Relaxed structures: WSiC2

Biaxial strain was applied to WSiC2 in the (0001) plane. Positive strain is tensile. Indices refer to the conventional cell of the ordered crystal (P63mc). The atoms and the rest of the lattice relaxed, so that the only stress is the imposed one.

WSiC2 (P63mc), -1% biaxial strain in the (0001) plane, relaxed in PBE:
{"group": "P6_3mc", "cell": {"a": 3.077, "c": 11.316}, "sites": [["C", "2a", 0, 0, 0.0165], ["C", "2b", "1/3", "2/3", 0.2402], ["Si", "2a", 0, 0, 0.1895], ["W", "2b", "1/3", "2/3", 0.4298]]}

WSiC2 (P63mc), -2% biaxial strain in the (0001) plane, relaxed in PBE:
{"group": "P6_3mc", "cell": {"a": 3.046, "c": 11.372}, "sites": [["C", "2a", 0, 0, 0.0174], ["C", "2b", "1/3", "2/3", 0.2402], ["Si", "2a", 0, 0, 0.1893], ["W", "2b", "1/3", "2/3", 0.4291]]}

WSiC2 (P63mc), -3% biaxial strain in the (0001) plane, relaxed in PBE:
{"group": "P6_3mc", "cell": {"a": 3.015, "c": 11.43}, "sites": [["C", "2a", 0, 0, 0.0184], ["C", "2b", "1/3", "2/3", 0.2404], ["Si", "2a", 0, 0, 0.189], ["W", "2b", "1/3", "2/3", 0.4283]]}

WSiC2 (P63mc), -3% biaxial strain in the (0001) plane, other dimensions held, relaxed in PBE:
{"group": "P6_3mc", "cell": {"a": 3.015, "c": 11.261}, "sites": [["C", "2a", 0, 0, 0.0183], ["C", "2b", "1/3", "2/3", 0.2401], ["Si", "2a", 0, 0, 0.189], ["W", "2b", "1/3", "2/3", 0.4286]]}
